Relaxed structures: Ti2CN

Films of Ti2CN with (110) faces were cut to different thicknesses. Each has the bulk's composition, and bare surfaces. Indices refer to the conventional cell of the ordered crystal (P4/mmm). On the cubic axes of the simpler crystal in which C and N aren't told apart, (110) is of the type {100}. The in-plane lattice was held at the bulk's, and all atoms relaxed.

Ti2CN (P4/mmm), relaxed in PW91 (SIESTA):
{"group": "P4/mmm", "cell": {"a": 3.037, "c": 4.297}, "sites": [["C", "1d", 0.5, 0.5, 0.5], ["N", "1a", 0, 0, 0], ["Ti", "1b", 0, 0, 0.5], ["Ti", "1c", 0.5, 0.5, 0]]}

The (110) surface of Ti2CN (P4/mmm), 4.2 Å film, relaxed in PBEsol (VASP):
8
Lattice="4.2491 0 0 0 4.2471 0 0 0 15.1234" pbc="T T F"
C 0.003 0 6.459
N 2.128 2.124 6.504
Ti 2.128 0 6.598
Ti 0.003 2.124 6.573
Ti 2.128 2.124 8.525
Ti 0.003 0 8.55
N 2.128 0 8.62
C 0.003 2.124 8.664

The (110) surface of Ti2CN (P4/mmm), 4.2 Å film, relaxed in PW91 (SIESTA):
8
Lattice="4.2971 0 0 0 4.2957 0 0 0 15.1234" pbc="T T F"
C 0.004 0 6.445
N 2.152 2.148 6.492
Ti 2.152 0 6.584
Ti 0.004 2.148 6.563
Ti 2.152 2.148 8.54
Ti 0.004 0 8.56
N 2.152 0 8.632
C 0.004 2.148 8.679

The (110) surface of Ti2CN (P4/mmm), 6.4 Å film, relaxed in PBEsol (VASP):
12
Lattice="4.2491 0 0 0 4.2471 0 0 0 17.2468" pbc="T T F"
C 0.003 0 6.434
N 2.128 2.124 6.492
Ti 2.128 0 6.615
Ti 0.003 2.124 6.579
Ti 0.003 0 8.623
N 2.128 0 8.623
C 0.003 2.124 8.623
Ti 2.128 2.124 8.623
Ti 2.128 0 10.632
Ti 0.003 2.124 10.667
C 0.003 0 10.813
N 2.128 2.124 10.755

The (110) surface of Ti2CN (P4/mmm), 6.4 Å film, relaxed in PW91 (SIESTA):
12
Lattice="4.2971 0 0 0 4.2957 0 0 0 17.2468" pbc="T T F"
C 0.003 0 6.406
N 2.152 2.148 6.466
Ti 2.152 0 6.591
Ti 0.003 2.148 6.559
Ti 0.003 0 8.623
N 2.152 0 8.623
C 0.003 2.148 8.623
Ti 2.152 2.148 8.623
Ti 2.152 0 10.656
Ti 0.003 2.148 10.688
C 0.003 0 10.841
N 2.152 2.148 10.78

The (110) surface of Ti2CN (P4/mmm), 8.5 Å film, relaxed in PBEsol (VASP):
16
Lattice="4.2491 0 0 0 4.2471 0 0 0 19.3702" pbc="T T F"
C 0.003 0 6.437
N 2.127 2.124 6.512
Ti 2.127 0 6.616
Ti 0.003 2.124 6.581
Ti 0.003 0 8.646
N 2.127 0 8.59
C 0.003 2.124 8.594
Ti 2.127 2.124 8.66
Ti 2.127 0 10.711
Ti 0.003 2.124 10.724
C 0.003 0 10.776
N 2.127 2.124 10.78
Ti 0.003 0 12.789
Ti 2.127 2.124 12.754
N 2.127 0 12.858
C 0.003 2.124 12.933

The (110) surface of Ti2CN (P4/mmm), 8.5 Å film, relaxed in PW91 (SIESTA):
16
Lattice="4.2971 0 0 0 4.2957 0 0 0 19.3702" pbc="T T F"
C 0.003 0 6.393
Ti 0.003 2.148 6.549
N 2.151 2.148 6.477
Ti 2.151 0 6.579
Ti 0.003 0 8.637
N 2.151 0 8.576
C 0.003 2.148 8.583
Ti 2.151 2.148 8.646
Ti 2.151 0 10.724
Ti 0.003 2.148 10.734
C 0.003 0 10.787
N 2.151 2.148 10.794
Ti 0.003 0 12.821
Ti 2.151 2.148 12.791
N 2.151 0 12.894
C 0.003 2.148 12.977
